Relaxed structures from a DFT study of Be on In's site in In2O3 (Ia-3)

They can include metastable forms and reference structures, such as a clean host or a free molecule. Learned potentials proposed many of the starting structures, and made any amorphous part.

A periodic cell (BeIn31O48, charge -1), relaxed in r2SCAN:
80
Lattice="0 0 -10.1568 0 10.1568 0 10.1568 0 0" pbc="T T T"
In 7.626 7.279 -10.154
In 5.095 -0.001 -10.148
In 2.525 2.866 -10.136
Be 0.407 0.407 -9.749
O 3.7 1.359 -9.177
O 6.528 3.708 -9.197
O 1.427 6.492 -9.183
O 8.664 8.751 -9.134
O 9.435 1.29 -8.899
O 1.257 9.435 -8.868
O 0.979 3.701 -8.797
O 6.032 6.488 -8.814
O 4.066 8.74 -8.813
O 6.492 0.974 -8.729
O 3.738 4.116 -8.722
O 8.83 6.014 -8.735
In 5.113 2.542 -7.961
In 10.147 7.694 -8.031
In 8.029 10.112 -7.667
In 2.866 0.022 -7.632
In 2.196 5.113 -7.615
In 7.285 5.073 -7.633
In 0.021 2.526 -7.291
In 5.083 7.628 -7.283
O 1.359 0.98 -6.456
O 8.824 4.091 -6.513
O 3.743 6.057 -6.497
O 6.426 9.192 -6.513
O 4.116 1.435 -6.418
O 6.056 3.66 -6.414
O 0.96 6.528 -6.45
O 9.225 8.736 -6.403
O 8.74 1.344 -6.09
O 6.511 6.417 -6.052
O 3.644 8.825 -6.066
O 1.434 3.739 -6.04
In 10.156 0.009 -5.061
In 7.628 2.874 -5.074
In 5.086 5.087 -5.071
In 10.152 5.082 -5.089
In 2.524 7.286 -5.084
In 7.625 7.968 -5.093
In 5.067 10.153 -5.074
In 2.542 2.196 -5.044
O 6.488 1.343 -4.124
O 3.66 3.744 -4.1
O 8.729 6.417 -4.116
O 1.422 8.83 -4.143
O 0.974 1.427 -3.665
O 9.192 3.644 -3.731
O 1.342 6.033 -3.669
O 4.105 6.511 -3.74
O 6.041 8.729 -3.741
O 8.805 9.185 -3.674
O 3.707 0.96 -3.629
O 6.417 4.105 -3.646
In 5.072 2.524 -2.872
In 0.003 7.626 -2.878
In 7.278 0.003 -2.531
In 2.874 5.083 -2.529
In 7.968 5.063 -2.533
In 2.126 10.148 -2.462
In 5.063 7.625 -2.189
In 10.112 2.49 -2.128
O 8.751 1.023 -1.492
O 1.344 4.066 -1.417
O 6.417 6.042 -1.428
O 9.184 6.483 -1.352
O 1.023 8.664 -1.406
O 3.754 9.225 -1.421
O 6.014 1.422 -1.327
O 4.091 3.644 -1.333
O 3.644 6.426 -0.965
O 6.483 8.805 -0.972
O 8.736 3.754 -0.932
O 1.289 1.257 -0.722
In 7.694 2.126 -0.009
In 0.008 5.096 -0.001
In 5.082 5.068 -0.004
In 2.49 8.029 -0.045

A periodic cell (BeIn31O48, charge +1), relaxed in r2SCAN:
80
Lattice="0 0 -10.1568 0 10.1568 0 10.1568 0 0" pbc="T T T"
In 7.738 2.114 -10.091
In 0.021 5.071 -10.135
In 7.65 7.322 -10.141
In 2.643 7.915 -10.029
Be 9.955 9.927 -9.653
O 3.711 1.349 -9.206
O 6.578 3.699 -9.185
O 1.454 6.432 -9.155
O 8.78 8.823 -9.138
O 1.219 9.246 -9.003
O 9.35 1.177 -8.92
O 0.99 3.653 -8.814
O 6.067 6.513 -8.813
O 4.12 8.759 -8.775
O 6.477 0.947 -8.725
O 3.786 4.12 -8.726
O 8.833 6.041 -8.75
In 5.121 2.526 -7.959
In 0.01 7.601 -7.953
In 2.83 0.02 -7.695
In 2.221 5.05 -7.589
In 7.299 5.064 -7.619
In 7.968 10.102 -7.587
In 0.025 2.47 -7.34
In 5.059 7.588 -7.251
O 1.338 0.901 -6.521
O 4.102 1.405 -6.452
O 8.848 4.072 -6.534
O 3.732 6.043 -6.473
O 6.399 9.153 -6.5
O 6.067 3.638 -6.416
O 0.985 6.504 -6.403
O 9.222 8.7 -6.388
O 8.744 1.329 -6.099
O 1.431 3.697 -6.067
O 6.5 6.387 -6.056
O 3.568 8.819 -6.055
In 10.154 -0.001 -5.06
In 2.571 2.189 -5.109
In 7.649 2.869 -5.092
In 0.016 5.044 -5.088
In 5.086 5.056 -5.077
In 7.587 7.919 -5.099
In 5.052 10.144 -5.105
In 2.525 7.286 -5.027
O 6.516 1.321 -4.137
O 3.664 3.729 -4.108
O 8.706 6.378 -4.114
O 0.975 1.445 -3.807
O 1.402 8.817 -3.849
O 3.778 0.973 -3.651
O 9.218 3.633 -3.722
O 6.448 4.095 -3.661
O 4.113 6.494 -3.728
O 5.998 8.704 -3.747
O 8.755 9.166 -3.725
O 1.322 6.062 -3.645
In 5.123 2.539 -2.884
In 10.044 7.622 -2.928
In 7.235 10.107 -2.589
In 2.202 0.158 -2.495
In 7.988 5.034 -2.528
In 2.907 5.088 -2.544
In 0.133 2.574 -2.189
In 5.068 7.596 -2.187
O 8.986 0.789 -1.546
O 4.184 3.678 -1.354
O 1.376 4.214 -1.399
O 6.494 6.061 -1.417
O 3.588 9.145 -1.38
O 6.183 1.419 -1.344
O 9.271 6.558 -1.321
O 9.891 9.806 -1.171
O 1.586 1.494 -1.065
O 8.787 3.651 -0.969
O 6.456 8.817 -0.97
O 3.694 6.416 -0.938
In 5.093 0.024 -0.004
In 2.601 2.929 -0.005
In 5.159 5.058 -0.002

A periodic cell (BeIn31O48, charge +3), relaxed in r2SCAN:
80
Lattice="0 0 -10.1568 0 10.1568 0 10.1568 0 0" pbc="T T T"
In 7.725 2.175 -10.053
In 2.601 2.959 -10.091
In 0.014 5.057 -10.148
In 7.647 7.322 -10.147
In 2.655 7.906 -10.008
Be 9.979 9.997 -9.383
O 3.625 1.342 -9.281
O 6.564 3.727 -9.193
O 1.437 6.427 -9.185
O 8.809 8.88 -9.19
O 1.224 9.262 -8.918
O 9.335 1.223 -8.834
O 0.983 3.64 -8.826
O 8.825 6.061 -8.772
O 6.062 6.533 -8.829
O 4.121 8.781 -8.777
O 6.453 0.972 -8.724
O 3.787 4.133 -8.714
In 5.111 2.547 -7.968
In 10.146 7.589 -7.95
In 2.837 0.005 -7.654
In 2.221 5.069 -7.596
In 7.284 5.091 -7.627
In 7.934 10.126 -7.562
In 0.023 2.487 -7.29
In 5.064 7.593 -7.258
O 8.832 4.07 -6.573
O 1.345 0.913 -6.477
O 4.106 1.405 -6.488
O 3.738 6.044 -6.49
O 6.401 9.153 -6.506
O 6.053 3.651 -6.431
O 0.984 6.513 -6.414
O 9.198 8.706 -6.389
O 8.747 1.322 -6.056
O 1.435 3.709 -6.08
O 6.494 6.397 -6.061
O 3.585 8.821 -6.036
In 10.149 5.048 -5.154
In 2.597 2.217 -5.135
In 7.61 2.872 -5.13
In 5.087 5.062 -5.088
In 2.552 7.245 -5.053
In 7.581 7.925 -5.096
In 10.145 10.145 -5.058
In 5.086 10.154 -5.133
O 8.691 6.362 -4.158
O 6.538 1.312 -4.132
O 3.683 3.717 -4.106
O 1.398 8.76 -3.897
O 9.176 3.663 -3.797
O 6.005 8.703 -3.753
O 3.828 0.998 -3.679
O 1.031 1.425 -3.743
O 6.439 4.099 -3.673
O 1.333 5.972 -3.662
O 4.107 6.48 -3.725
O 8.812 9.155 -3.626
In 10.081 7.492 -3.015
In 5.167 2.549 -2.879
In 2.326 0.047 -2.672
In 2.924 5.04 -2.55
In 7.949 5.055 -2.554
In 7.225 10.087 -2.594
In 0.048 2.65 -2.331
In 5.073 7.576 -2.198
O 9.017 0.898 -1.447
O 1.409 3.994 -1.406
O 6.486 6.064 -1.419
O 3.572 9.15 -1.379
O 6.242 1.413 -1.344
O 4.165 3.621 -1.33
O 9.297 6.557 -1.342
O 0.015 0.132 -0.953
O 1.178 1.049 -1.02
O 8.789 3.676 -1.005
O 3.67 6.397 -0.954
O 6.454 8.814 -0.976
In 5.109 0.024 0
In 5.149 5.072 -0.003

A periodic cell (BeIn31O48, atomic moments summing to 0.9 μB), relaxed in r2SCAN:
80
Lattice="0 0 -10.1568 0 10.1568 0 10.1568 0 0" pbc="T T T"
In 0.018 5.107 -10.154
In 5.106 0.004 -10.139
In 7.702 2.137 -10.138
In 2.531 2.876 -10.131
Be 0.443 0.444 -9.715
O 3.697 1.359 -9.185
O 6.537 3.714 -9.194
O 1.435 6.493 -9.179
O 8.664 8.758 -9.14
O 9.439 1.268 -8.899
O 1.258 9.437 -8.887
O 0.971 3.698 -8.798
O 6.038 6.492 -8.818
O 4.072 8.745 -8.809
O 6.493 0.979 -8.721
O 3.74 4.114 -8.72
O 8.832 6.059 -8.728
In 5.109 2.548 -7.955
In 0.022 7.703 -8.019
In 2.875 0.026 -7.625
In 2.202 5.109 -7.61
In 7.284 5.082 -7.626
In 8.018 10.129 -7.64
In 0.025 2.532 -7.282
In 5.079 7.624 -7.279
O 1.358 0.972 -6.46
O 8.825 4.096 -6.519
O 3.743 6.058 -6.493
O 6.426 9.195 -6.509
O 4.114 1.437 -6.416
O 6.058 3.664 -6.413
O 0.963 6.537 -6.443
O 9.23 8.744 -6.413
O 8.745 1.349 -6.084
O 6.507 6.423 -6.054
O 3.637 8.826 -6.062
O 1.436 3.741 -6.043
In 0.003 0.019 -5.05
In 7.624 2.878 -5.077
In 5.085 5.086 -5.072
In 10.154 5.083 -5.094
In 2.531 7.284 -5.076
In 7.62 7.965 -5.093
In 5.062 10.155 -5.074
In 2.547 2.203 -5.047
O 6.491 1.339 -4.119
O 3.663 3.744 -4.099
O 8.726 6.416 -4.119
O 1.427 8.833 -4.101
O 0.978 1.435 -3.664
O 9.194 3.648 -3.731
O 1.338 6.038 -3.666
O 4.103 6.508 -3.735
O 6.038 8.727 -3.741
O 8.807 9.185 -3.675
O 3.713 0.964 -3.62
O 6.422 4.104 -3.649
In 5.081 2.532 -2.873
In 10.143 7.613 -2.89
In 2.137 0.02 -2.455
In 2.877 5.08 -2.533
In 7.965 5.064 -2.537
In 7.268 10.145 -2.544
In 5.063 7.621 -2.192
In 10.126 2.515 -2.138
O 8.758 1.015 -1.491
O 1.348 4.072 -1.412
O 6.415 6.038 -1.431
O 1.018 8.663 -1.401
O 3.745 9.231 -1.414
O 6.055 1.428 -1.325
O 4.094 3.638 -1.331
O 9.185 6.484 -1.349
O 3.647 6.426 -0.963
O 6.483 8.808 -0.971
O 8.743 3.746 -0.926
O 1.27 1.257 -0.718
In 5.083 5.063 -0.002
In 7.612 7.267 -0.014
In 2.516 8.018 -0.03

A periodic cell (BeIn31O48, charge +2, atomic moments summing to 0.9 μB), relaxed in r2SCAN:
80
Lattice="0 0 -10.1568 0 10.1568 0 10.1568 0 0" pbc="T T T"
In 5.104 0.018 -10.152
In 7.721 2.149 -10.059
In 2.578 2.9 -10.141
In 0.02 5.066 -10.136
In 7.644 7.315 -10.14
In 2.647 7.911 -10.021
Be 9.954 9.973 -9.509
O 3.686 1.339 -9.223
O 6.565 3.715 -9.186
O 1.445 6.433 -9.167
O 8.799 8.855 -9.163
O 1.222 9.26 -8.968
O 9.329 1.209 -8.862
O 0.982 3.642 -8.819
O 8.828 6.053 -8.759
O 6.061 6.516 -8.821
O 4.12 8.761 -8.773
O 6.465 0.955 -8.717
O 3.771 4.11 -8.732
In 5.108 2.533 -7.961
In 0.006 7.599 -7.949
In 2.835 0.009 -7.674
In 2.221 5.053 -7.598
In 7.29 5.074 -7.621
In 7.95 10.117 -7.564
In 0.024 2.475 -7.31
In 5.062 7.585 -7.253
O 8.838 4.065 -6.551
O 1.339 0.898 -6.501
O 4.103 1.402 -6.462
O 3.735 6.037 -6.483
O 6.4 9.148 -6.498
O 6.06 3.639 -6.423
O 0.984 6.506 -6.408
O 9.21 8.7 -6.381
O 8.747 1.32 -6.065
O 1.435 3.697 -6.076
O 6.497 6.388 -6.057
O 3.576 8.813 -6.046
In 2.582 2.197 -5.122
In 7.632 2.867 -5.105
In 0.007 5.033 -5.125
In 5.086 5.052 -5.084
In 7.585 7.917 -5.093
In 5.063 10.144 -5.12
In 2.541 7.263 -5.039
In 10.152 10.145 -5.05
O 6.523 1.311 -4.136
O 3.673 3.719 -4.107
O 8.698 6.356 -4.14
O 0.993 1.435 -3.788
O 5.998 8.695 -3.752
O 1.409 8.79 -3.846
O 3.803 0.983 -3.663
O 9.204 3.639 -3.747
O 6.444 4.091 -3.665
O 1.335 6.007 -3.667
O 4.114 6.482 -3.726
O 8.787 9.148 -3.654
In 10.077 7.526 -2.99
In 5.142 2.541 -2.881
In 2.265 0.134 -2.557
In 7.211 10.091 -2.599
In 7.968 5.034 -2.536
In 2.922 5.062 -2.546
In 0.115 2.618 -2.246
In 5.068 7.582 -2.188
O 8.959 0.828 -1.462
O 1.392 4.148 -1.4
O 6.489 6.052 -1.415
O 3.586 9.147 -1.375
O 6.21 1.411 -1.342
O 4.163 3.634 -1.34
O 9.284 6.562 -1.333
O 1.48 1.409 -1.069
O 8.794 3.651 -0.983
O 6.459 8.81 -0.972
O 9.958 10.062 -1.035
O 3.683 6.405 -0.945
In 5.142 5.055 -0.001

A periodic cell (BeIn31O48, charge -1), relaxed in r2SCAN:
80
Lattice="0 0 -10.1568 0 10.1568 0 10.1568 0 0" pbc="T T T"
In 0.016 5.076 -10.156
In 0.079 0.015 -10.083
In 5.051 0.02 -10.13
In 2.599 7.995 -10.087
O 3.718 1.403 -9.257
O 6.501 3.72 -9.209
O 1.428 6.44 -9.188
O 8.789 8.816 -9.177
O 4.261 8.598 -8.984
O 9.223 1.414 -8.798
O 0.985 3.651 -8.819
O 6.094 6.476 -8.821
O 6.468 0.961 -8.733
O 3.747 4.168 -8.735
O 8.835 6.049 -8.736
O 1.467 9.213 -8.509
In 5.042 2.506 -7.972
In 0.017 7.612 -7.946
In 2.198 5.079 -7.623
In 7.282 5.07 -7.635
In 7.96 10.145 -7.608
In 0.063 2.49 -7.274
In 5.028 7.658 -7.342
Be 2.303 9.83 -7.253
O 1.427 0.808 -6.524
O 8.84 4.089 -6.521
O 3.725 6.1 -6.51
O 6.374 9.179 -6.514
O 6.068 3.69 -6.45
O 0.955 6.472 -6.414
O 9.165 8.716 -6.402
O 4.197 1.575 -6.325
O 3.363 8.956 -6.286
O 1.431 3.693 -6.055
O 6.475 6.444 -6.068
O 8.775 1.329 -6.046
In 5.006 0.033 -5.176
In 2.581 2.158 -5.119
In 7.608 2.881 -5.112
In 5.068 5.087 -5.106
In 10.155 5.056 -5.075
In 2.522 7.316 -5.113
In 7.575 7.958 -5.068
In -0.001 10.138 -5.058
O 6.51 1.342 -4.139
O 3.644 3.757 -4.118
O 8.724 6.417 -4.109
O 1.415 8.807 -4.06
O 0.975 1.425 -3.756
O 4.098 6.549 -3.776
O 5.984 8.77 -3.783
O 9.18 3.639 -3.738
O 6.418 4.119 -3.676
O 1.332 6.052 -3.663
O 3.734 0.955 -3.647
O 8.8 9.171 -3.641
In 5.079 2.537 -2.908
In 0.003 7.615 -2.85
In 7.26 0.019 -2.552
In 2.887 5.095 -2.554
In 2.198 0.008 -2.518
In 7.955 5.071 -2.542
In 0.002 2.527 -2.193
In 5.064 7.649 -2.199
O 3.735 9.203 -1.451
O 8.838 0.948 -1.406
O 6.06 1.435 -1.359
O 4.131 3.682 -1.373
O 1.351 4.105 -1.429
O 6.423 6.069 -1.449
O 9.19 6.495 -1.338
O 0.985 8.727 -1.262
O 1.425 1.346 -0.971
O 8.74 3.734 -0.97
O 3.648 6.425 -0.996
O 6.527 8.83 -0.997
In 7.626 2.18 -0.001
In 2.584 2.881 -0.005
In 5.09 5.094 -0.011
In 7.62 7.294 -0.001

A periodic cell (BeIn31O48, charge +1), relaxed in r2SCAN:
80
Lattice="0 0 -10.1568 0 10.1568 0 10.1568 0 0" pbc="T T T"
In 7.596 7.294 -10.15
In 5.047 0.067 -10.098
In 5.066 5.108 -10.147
In 2.595 8.057 -10.039
O 3.711 1.463 -9.318
O 6.468 3.757 -9.184
O 1.395 6.543 -9.155
O 8.752 8.815 -9.186
O 0.965 3.727 -8.858
O 9.169 1.452 -8.848
O 5.997 6.572 -8.812
O 6.442 0.994 -8.699
O 3.719 4.169 -8.73
O 8.773 6.025 -8.742
O 3.93 8.986 -8.568
O 1.158 9.362 -8.461
In 4.983 2.501 -7.976
In 10.073 7.557 -7.905
In 2.2 5.101 -7.633
In 7.211 5.07 -7.628
In 7.97 10.152 -7.622
In 10.091 2.628 -7.392
O 1.617 0.079 -7.326
In 5.055 7.659 -7.259
Be 3.238 9.931 -7.259
O 3.892 1.194 -6.529
O 8.781 4.119 -6.513
O 3.729 6.06 -6.488
O 6.437 9.195 -6.476
O 5.985 3.58 -6.419
O 0.958 6.435 -6.402
O 9.156 8.699 -6.389
O 8.925 1.331 -6.086
O 1.415 3.561 -6.121
O 6.492 6.414 -6.055
O 3.647 8.843 -6.021
In 2.656 2.212 -5.062
In 7.639 2.858 -5.108
In 0.005 5.041 -5.065
In 5.091 5.094 -5.072
In 2.55 7.276 -5.077
In 0.017 10.052 -5.081
In 5.088 10.139 -5.06
In 7.6 7.934 -5.036
O 6.531 1.334 -4.152
O 3.673 3.764 -4.12
O 8.749 6.406 -4.099
O 1.445 8.804 -4.058
O 1.028 1.39 -3.898
O 9.2 3.628 -3.761
O 6.45 4.112 -3.683
O 1.347 6.041 -3.663
O 4.12 6.525 -3.715
O 6.053 8.733 -3.701
O 3.787 0.989 -3.629
O 8.828 9.17 -3.621
In 5.123 2.577 -2.868
In 0.021 7.612 -2.84
In 2.231 0.007 -2.52
In 7.267 0.002 -2.52
In 2.897 5.128 -2.52
In 7.956 5.087 -2.54
In 0.012 2.543 -2.244
In 5.068 7.643 -2.153
O 8.814 0.999 -1.456
O 6.067 1.444 -1.355
O 4.129 3.726 -1.376
O 1.342 4.133 -1.449
O 6.418 6.066 -1.42
O 3.743 9.216 -1.362
O 9.176 6.534 -1.334
O 1 8.751 -1.234
O 1.402 1.367 -1.042
O 8.742 3.756 -0.993
O 3.638 6.481 -0.908
O 6.469 8.852 -0.91
In 10.12 0.051 -0.027
In 7.589 2.241 -0.018
In 2.554 2.911 -0.041
In 0.003 5.125 -0.034

A periodic cell (BeIn31O48, charge +3), relaxed in r2SCAN:
80
Lattice="0 0 -10.1568 0 10.1568 0 10.1568 0 0" pbc="T T T"
O 3.567 1.083 -9.195
O 8.88 8.789 -9.17
O 6.449 3.718 -9.145
O 1.374 6.587 -9.134
O 3.847 8.891 -8.88
O 6.374 0.932 -8.774
O 9.184 1.401 -8.844
O 0.931 3.721 -8.821
O 8.705 6.004 -8.756
O 5.897 6.609 -8.843
O 3.698 3.938 -8.723
O 2.95 10.058 -8.567
In 5.077 2.465 -7.874
In 9.978 7.436 -7.852
In 7.963 0.002 -7.613
In 2.195 5.051 -7.601
In 7.203 5.052 -7.593
In 0.026 2.499 -7.288
In 5.024 7.656 -7.213
Be 2.898 0.15 -6.79
O 1.458 0.768 -6.531
O 3.992 1.319 -6.452
O 8.8 4.094 -6.532
O 3.708 6.082 -6.528
O 6.385 9.192 -6.531
O 6.003 3.621 -6.392
O 0.951 6.448 -6.409
O 9.165 8.714 -6.421
O 8.789 1.324 -6.067
O 1.408 3.67 -6.068
O 6.472 6.423 -6.07
O 3.517 8.932 -6.136
In 7.632 2.876 -5.097
In 10.137 5.039 -5.074
In 5.065 5.088 -5.08
In 2.505 7.297 -5.087
In 7.604 7.94 -5.076
In 0.026 10.129 -5.077
In 5.078 10.155 -5.072
In 2.521 2.207 -5.039
O 6.495 1.346 -4.159
O 3.649 3.742 -4.129
O 8.715 6.406 -4.12
O 1.431 8.805 -4.04
O 9.168 3.648 -3.751
O 4.083 6.514 -3.77
O 6.039 8.726 -3.764
O 3.747 0.968 -3.651
O 0.97 1.421 -3.731
O 6.41 4.118 -3.67
O 1.323 6.039 -3.667
O 8.826 9.174 -3.667
In 5.084 2.561 -2.916
In 10.137 7.598 -2.896
In 7.285 0.021 -2.624
In 2.858 5.042 -2.591
In 7.944 5.078 -2.556
In 2.215 0.022 -2.536
In 10.135 2.571 -2.228
In 5.123 7.553 -2.249
O 8.768 1.024 -1.488
O 6.057 1.446 -1.383
O 1.301 4.139 -1.434
O 6.409 6.013 -1.399
O 3.764 9.13 -1.442
O 4.06 3.586 -1.331
O 9.181 6.528 -1.34
O 0.956 8.77 -1.259
O 8.71 3.755 -0.975
O 3.668 6.329 -1.01
O 6.565 8.8 -1.016
O 1.404 1.333 -0.937
In 2.515 7.819 -0.221
In 5.188 10.139 -0.153
In 10.02 0.051 -0.132
In 7.592 2.244 -0.015
In 2.445 2.922 -0.029
In 5.062 5.012 0.001
In 10.108 5.097 -0.018
In 7.597 7.259 -0.007

A periodic cell (BeIn31O48, atomic moments summing to 0.9 μB), relaxed in r2SCAN:
80
Lattice="0 0 -10.1568 0 10.1568 0 10.1568 0 0" pbc="T T T"
In 0.075 0.015 -10.089
In 2.571 7.985 -10.112
O 3.728 1.381 -9.232
O 6.512 3.741 -9.205
O 1.423 6.438 -9.186
O 8.793 8.818 -9.178
O 4.265 8.608 -8.97
O 9.224 1.413 -8.799
O 0.983 3.651 -8.817
O 6.062 6.511 -8.828
O 6.469 0.97 -8.74
O 3.747 4.145 -8.739
O 8.817 6.053 -8.739
O 1.486 9.206 -8.518
In 5.077 2.528 -7.989
In 0.011 7.61 -7.944
In 2.193 5.074 -7.621
In 7.282 5.08 -7.628
In 7.965 10.147 -7.608
In 0.055 2.494 -7.274
In 5.036 7.647 -7.296
Be 2.285 9.82 -7.244
O 1.438 0.812 -6.519
O 8.827 4.09 -6.521
O 3.723 6.095 -6.509
O 6.372 9.181 -6.513
O 4.19 1.574 -6.35
O 6.053 3.675 -6.44
O 0.955 6.471 -6.417
O 9.166 8.719 -6.404
O 3.377 8.964 -6.3
O 1.424 3.691 -6.054
O 6.479 6.433 -6.066
O 8.776 1.33 -6.045
In 5.011 0.017 -5.16
In 2.556 2.164 -5.102
In 7.616 2.879 -5.101
In 5.066 5.086 -5.092
In 10.149 5.059 -5.075
In 2.514 7.306 -5.11
In 7.586 7.956 -5.067
In 10.154 10.138 -5.055
O 6.498 1.34 -4.149
O 3.642 3.749 -4.119
O 8.723 6.417 -4.11
O 1.423 8.807 -4.069
O 4.093 6.546 -3.775
O 5.992 8.763 -3.781
O 3.734 0.952 -3.664
O 0.974 1.42 -3.747
O 9.182 3.64 -3.738
O 6.417 4.118 -3.674
O 1.331 6.049 -3.664
O 8.804 9.17 -3.641
In 5.079 2.54 -2.911
In 0.003 7.612 -2.856
In 7.271 0.024 -2.559
In 2.879 5.091 -2.552
In 2.2 0.004 -2.521
In 7.956 5.073 -2.543
In 0.003 2.531 -2.193
In 5.068 7.643 -2.205
O 8.843 0.951 -1.408
O 6.072 1.45 -1.366
O 4.12 3.664 -1.363
O 1.349 4.104 -1.424
O 6.422 6.069 -1.444
O 3.74 9.206 -1.434
O 9.191 6.497 -1.339
O 0.982 8.733 -1.273
O 1.44 1.345 -0.963
O 8.742 3.738 -0.972
O 3.649 6.427 -0.99
O 6.525 8.833 -0.998
In 5.087 0.034 -0.009
In 7.643 2.19 -0.003
In 2.566 2.881 0.001
In 0.01 5.077 0
In 5.088 5.09 -0.023
In 7.629 7.298 -0.012

A periodic cell (BeIn31O48, charge +2, atomic moments summing to 0.9 μB), relaxed in r2SCAN:
80
Lattice="0 0 -10.1568 0 10.1568 0 10.1568 0 0" pbc="T T T"
In 5.065 0.022 -10.135
O 3.7 1.426 -9.344
O 6.474 3.731 -9.199
O 8.932 8.809 -9.158
O 1.399 6.636 -9.11
O 9.199 1.426 -8.876
O 0.947 3.757 -8.854
O 6.009 6.546 -8.841
O 6.449 0.953 -8.741
O 3.718 4.13 -8.747
O 8.76 6.013 -8.747
O 3.934 8.909 -8.65
In 5.015 2.479 -7.989
In 10.023 7.459 -7.852
O 1.833 0.025 -7.743
In 7.198 5.041 -7.633
In 2.212 5.076 -7.618
In 7.982 10.151 -7.623
In 10.059 2.634 -7.376
In 5.064 7.595 -7.278
Be 3.416 9.884 -7.334
O 1.275 0.828 -6.745
O 4.021 1.151 -6.584
O 8.773 4.119 -6.518
O 3.723 6.045 -6.499
O 6.454 9.14 -6.516
O 5.98 3.57 -6.436
O 0.955 6.413 -6.389
O 9.209 8.713 -6.382
O 8.801 1.335 -6.075
O 1.409 3.58 -6.113
O 6.495 6.374 -6.06
O 3.659 8.815 -6.067
In 2.632 2.131 -5.15
In 7.6 2.857 -5.107
In 0.011 5.013 -5.054
In 5.069 5.053 -5.092
In 2.544 7.277 -5.077
In 7.602 7.898 -5.053
In 5.117 10.113 -5.089
In 10.072 10.118 -4.982
O 3.651 3.705 -4.165
O 6.514 1.309 -4.147
O 8.746 6.388 -4.103
O 1.418 8.803 -4.057
O 1.008 1.404 -3.859
O 9.179 3.62 -3.77
O 3.768 0.942 -3.693
O 6.422 4.091 -3.682
O 1.347 6.029 -3.66
O 4.116 6.493 -3.744
O 6.057 8.702 -3.728
O 8.806 9.135 -3.593
In 5.091 2.535 -2.905
In 0.03 7.589 -2.85
In 2.9 5.066 -2.572
In 7.946 5.066 -2.557
In 2.241 0.005 -2.541
In 7.241 10.145 -2.539
In 0.014 2.56 -2.258
In 5.105 7.587 -2.197
O 8.795 1.007 -1.503
O 6.043 1.42 -1.366
O 4.113 3.673 -1.392
O 1.338 4.133 -1.447
O 6.435 6.046 -1.428
O 3.776 9.171 -1.416
O 9.196 6.531 -1.332
O 1.027 8.756 -1.2
O 1.399 1.358 -1.033
O 8.734 3.755 -0.996
O 3.662 6.407 -0.96
O 6.518 8.827 -0.911
In 10.083 0.065 -0.126
In 7.585 2.226 -0.048
In 2.531 2.918 -0.042
In -0.001 5.122 -0.045
In 5.082 5.061 -0.021
In 7.627 7.286 -0.001
In 2.651 7.957 0

A periodic cell (BeIn31O48, charge +2, atomic moments summing to 0.9 μB), relaxed in r2SCAN:
80
Lattice="0 0 -10.1568 0 10.1568 0 10.1568 0 0" pbc="T T T"
O 3.535 1.184 -9.232
O 6.448 3.691 -9.161
O 8.882 8.788 -9.164
O 1.381 6.587 -9.128
O 4.13 8.606 -8.966
O 9.186 1.395 -8.836
O 0.94 3.713 -8.818
O 8.745 5.989 -8.75
O 6.003 6.497 -8.827
O 6.376 0.932 -8.747
O 3.703 3.99 -8.728
O 2.732 0.146 -8.63
In 5.061 2.479 -7.895
In 9.992 7.443 -7.854
In 7.213 5.04 -7.604
In 2.197 5.068 -7.603
In 7.959 10.153 -7.604
In 0.031 2.494 -7.28
In 5.021 7.649 -7.283
Be 2.877 0.187 -6.915
O 1.427 0.804 -6.496
O 3.977 1.339 -6.48
O 8.8 4.087 -6.525
O 3.713 6.084 -6.521
O 6.39 9.177 -6.522
O 6.003 3.618 -6.396
O 0.952 6.458 -6.4
O 9.17 8.712 -6.411
O 3.489 8.956 -6.18
O 8.773 1.321 -6.058
O 1.409 3.687 -6.064
O 6.468 6.421 -6.068
In 7.618 2.868 -5.093
In 10.139 5.044 -5.068
In 5.062 5.089 -5.083
In 2.517 7.324 -5.101
In 7.59 7.938 -5.07
In 0.014 10.131 -5.059
In 5.048 10.146 -5.103
In 2.515 2.202 -5.045
O 6.48 1.333 -4.153
O 3.646 3.74 -4.124
O 8.719 6.41 -4.112
O 1.425 8.809 -4.03
O 4.085 6.524 -3.776
O 6.019 8.727 -3.767
O 3.733 0.969 -3.672
O 0.96 1.423 -3.723
O 9.163 3.645 -3.75
O 6.403 4.103 -3.665
O 1.327 6.049 -3.671
O 8.816 9.169 -3.65
In 5.073 2.536 -2.902
In 10.153 7.604 -2.871
In 7.253 0.003 -2.599
In 2.864 5.063 -2.586
In 7.942 5.072 -2.556
In 2.214 0.022 -2.525
In 10.125 2.566 -2.22
In 5.106 7.567 -2.237
O 8.76 1.005 -1.476
O 3.766 9.156 -1.473
O 6.015 1.398 -1.351
O 1.302 4.145 -1.441
O 6.409 6.015 -1.421
O 4.067 3.602 -1.341
O 9.183 6.517 -1.34
O 0.986 8.757 -1.219
O 1.387 1.356 -0.958
O 8.707 3.746 -0.968
O 3.659 6.343 -1.009
O 6.571 8.783 -1.004
In 10.051 0.051 -0.112
In 2.602 7.887 -0.105
In 5.15 10.066 -0.053
In 7.576 2.212 -0.019
In 2.459 2.933 -0.035
In 5.07 5.024 -0.008
In 10.128 5.099 -0.018
In 7.606 7.243 -0.004
